Relaxed structures: TiTaAl6

In TiTaAl6, every Ti atom was replaced by Nb or W. Each began in the structure of TiTaAl6, and the atoms and the lattice relaxed within its symmetry.

NbTaAl6 (C2/m), relaxed in r2SCAN:
{"group": "C2/m", "cell": {"a": 9.363, "b": 3.835, "c": 7.669, "beta": 114.18}, "sites": [["Al", "4i", 0.0004, 0.5, 0.7506], ["Al", "4i", 0.2496, 0, 0.8742], ["Al", "4i", 0.2496, 0.5, 0.6243], ["Nb", "2a", 0, 0, 0], ["Ta", "2c", 0, 0, 0.5]]}

WTaAl6 (C2/m), relaxed in r2SCAN:
{"group": "C2/m", "cell": {"a": 9.194, "b": 3.848, "c": 7.579, "beta": 114.35}, "sites": [["Al", "4i", 0.0022, 0.5, 0.2457], ["Al", "4i", 0.2491, 0, 0.8761], ["Al", "4i", 0.2493, 0.5, 0.626], ["Ta", "2c", 0, 0, 0.5], ["W", "2a", 0, 0, 0]]}
